Monoclinic NaLi2Tl2Br5 from first principles

NaLi2Tl2Br5 was modelled from Na3Tl2Br5 (C2/m) by replacing 66.7% of the Na by Li in an ordered pattern.

We optimised the atoms and lattice with plane-wave r2SCAN, keeping the symmetry. For comparison we relaxed it with the hybrid HSE06 and PBEsol.

Computing times, on virtual CPUs of a shared Intel Xeon server
Method | k-points | One run
r2SCAN | 6×6×6 | 3.8 min on 2 CPUs
PBEsol | 6×6×6 | 2.8 min on 2 CPUs
HSE06 | 4×4×4 | 5.2 min on 2 CPUs
One run is the wall time to compute the 10-atom cell from scratch, at fixed geometry with those k-points, plus any analysis of its bands, orbitals and charges, which differs between methods. Semilocal runs correct the energies, forces and stresses of HSE06 for a coarse k-mesh, and a single run's time leaves them out.

Spin-orbit coupling is left out of the properties listed below, though the crystal holds Tl. The formation energy's elemental references include the Br2 molecule. The HSE06 k-mesh is coarse, which can put its gap about 0.05 eV off.

The crystal is monoclinic (Cm). Its primitive cell in POSCAR format:
NaLi2Tl2Br5
1.0
0 -4.2469 0
-7.4677 2.1234 -0.1631
-1.4336 2.1234 -9.158
Li Na Br Tl
2 1 5 2
Direct
0.9977 0.0049 0.9906
0.5896 0.8445 0.3348
0.3882 0.1549 0.6215
0.5099 0.527 0.4928
0.8257 0.9265 0.725
0.1814 0.0392 0.3236
0.5906 0.2513 0.9299
0.4148 0.7463 0.0833
0.8264 0.4215 0.2312
0.1756 0.5839 0.7673

Na has 5 Br at 2.79 to 3.07 Å; Tl has 7 Br at 3.27 to 3.54 Å.

At 0 K, r2SCAN finds no imaginary vibration at the zone centre.

Property | r2SCAN | HSE06 | PBEsol
Band gap (eV) | 3.55 | 4.00 | 2.96
Formation energy (eV/atom) | −1.509 | −1.398 | −1.330
Volume per atom (Å³) | 28.94 | 29.61 | 27.70
Mean static permittivity | 14.9 | n/a | 14.4
Harmonic-mean electron mass (m_e) | 0.661 | 0.648 | n/a

In r2SCAN the gap is indirect; the valence edge is mainly Br p and Tl s; the conduction edge is mainly Tl p.